Relaxed structures: NbTi3O8

Biaxial strain was applied to NbTi3O8 in the (001) plane. Positive strain is tensile. Indices refer to the conventional cell of the ordered crystal (C2/m). On the tetragonal axes of the simpler crystal in which Ti and Nb aren't told apart, (001) is of the type {100}. The atoms and the rest of the lattice relaxed, so that the only stress is the imposed one.

NbTi3O8 (C2/m), -2.4% biaxial strain in the (001) plane, relaxed in PBEsol (Quantum ESPRESSO):
{"group": "C2/m", "cell": {"a": 9.09, "b": 5.782, "c": 4.795, "beta": 90.51}, "sites": [["Nb", "2c", 0, 0, 0.5], ["O", "4i", 0.1439, 0, 0.8183], ["O", "4i", 0.146, 0.5, 0.8137], ["O", "8j", 0.1073, 0.2527, 0.3123], ["Ti", "2d", 0, 0.5, 0.5], ["Ti", "4e", 0.25, 0.25, 0]]}

NbTi3O8 (C2/m), -1.2% biaxial strain in the (001) plane, relaxed in PBEsol (Quantum ESPRESSO):
{"group": "C2/m", "cell": {"a": 9.202, "b": 5.854, "c": 4.728, "beta": 90.48}, "sites": [["Nb", "2c", 0, 0, 0.5], ["O", "4i", 0.148, 0, 0.8124], ["O", "4i", 0.1495, 0.5, 0.8085], ["O", "8j", 0.1032, 0.2523, 0.3068], ["Ti", "2d", 0, 0.5, 0.5], ["Ti", "4e", 0.25, 0.25, 0]]}

NbTi3O8 (C2/m), +1.2% biaxial strain in the (001) plane, relaxed in PBEsol (Quantum ESPRESSO):
{"group": "C2/m", "cell": {"a": 9.425, "b": 5.996, "c": 4.586, "beta": 90.42}, "sites": [["Nb", "2c", 0, 0, 0.5], ["O", "4i", 0.1549, 0, 0.8016], ["O", "4i", 0.1554, 0.5, 0.7988], ["O", "8j", 0.0962, 0.2515, 0.2969], ["Ti", "2d", 0, 0.5, 0.5], ["Ti", "4e", 0.25, 0.25, 0]]}

NbTi3O8 (C2/m), +2.4% biaxial strain in the (001) plane, relaxed in PBEsol (Quantum ESPRESSO):
{"group": "C2/m", "cell": {"a": 9.537, "b": 6.067, "c": 4.514, "beta": 90.4}, "sites": [["Nb", "2c", 0, 0, 0.5], ["O", "4i", 0.1571, 0, 0.798], ["O", "4i", 0.1573, 0.5, 0.7954], ["O", "8j", 0.0939, 0.251, 0.2935], ["Ti", "2d", 0, 0.5, 0.5], ["Ti", "4e", 0.25, 0.25, 0]]}

NbTi3O8 (C2/m), +2.4% biaxial strain in the (001) plane, other dimensions held, relaxed in PBEsol (Quantum ESPRESSO):
{"group": "C2/m", "cell": {"a": 9.537, "b": 6.067, "c": 4.657, "beta": 90.46}, "sites": [["Nb", "2c", 0, 0, 0.5], ["O", "4i", 0.1541, 0, 0.8042], ["O", "4i", 0.1552, 0.5, 0.8031], ["O", "8j", 0.0962, 0.2507, 0.3014], ["Ti", "2d", 0, 0.5, 0.5], ["Ti", "4e", 0.25, 0.25, 0]]}
